MgAuCuGa (F-43m)

This crystal was built from MgPtCuIn (F-43m) by replacing In by Ga, then replacing Pt by Au.

r2SCAN: meta-GGA DFT (our DFT code), gave the structure
HSE06: hybrid DFT (our DFT code), relaxed for itself
PBEsol: plane-wave DFT (VASP), relaxed for itself
rVV10+SOC: plane-wave DFT (our DFT code), relaxed for itself

Computing times, on virtual CPUs of a shared AMD EPYC server
Method | k-points | One run
r2SCAN (our DFT code) | 10×10×10 | 35 s on 1 CPU
r2SCAN (VASP) | 10×10×10 | not given
PBEsol (VASP) | 10×10×10 | not given
rVV10+SOC (our DFT code) | 10×10×10 | 44 s on 1 CPU
revTPSS (VASP) | 10×10×10 | not given
HSE06 (our DFT code) | 8×8×8 | 34 s on 4 CPUs
HSE12s (our DFT code) | 8×8×8 | 40 s on 4 CPUs
One run is the wall time to compute the 4-atom cell from scratch, at fixed geometry with those k-points, plus any analysis of its bands, orbitals and charges, which differs between methods.

A machine-learned potential finds that this structure, once disturbed, distorts and gains at least 14 meV per atom. HSE06 tends to make a metal's bands too wide and its moments too large, so a GGA is often nearer to measurement. The density of states is a broadened average over interpolated bands, and can be 20% or more from the value at the Fermi level itself.

data_MgAuCuGa
_symmetry_space_group_name_H-M 'F-43m'
_symmetry_Int_Tables_number 216
_cell_length_a 6.269
_cell_length_b 6.269
_cell_length_c 6.269
_cell_angle_alpha 90
_cell_angle_beta 90
_cell_angle_gamma 90
loop_
_atom_site_label
_atom_site_fract_x
_atom_site_fract_y
_atom_site_fract_z
Mg1 0 0 0
Cu1 0.25 0.25 0.75
Ga1 0 0 0.5
Au1 0.25 0.25 0.25

At 0 K, r2SCAN finds no imaginary vibration at the zone centre, though rVV10+SOC finds almost no stiffness against one strain.

Property | Method and value
Formation energy (eV/atom) | r2SCAN gives −0.248, HSE06 gives −0.300, PBEsol gives −0.273, rVV10+SOC gives −0.231
Volume per atom (Å³) | r2SCAN gives 15.40, HSE06 gives 15.72, PBEsol gives 15.25, rVV10+SOC gives 16.28
Bulk modulus (GPa) | HSE06 gives 96, PBEsol gives 106
Density of states at E_F (states/eV per atom) | r2SCAN gives 0.21, HSE06 gives 0.18, PBEsol gives 0.22, rVV10+SOC gives 0.25
Shear modulus (GPa) | HSE06 gives 24, PBEsol gives 16
Highest phonon at Γ (cm⁻¹) | r2SCAN gives 261, HSE06 gives 254, PBEsol gives 264, rVV10+SOC gives 237

It has no band gap in r2SCAN. It has none in HSE06 or HSE12s either.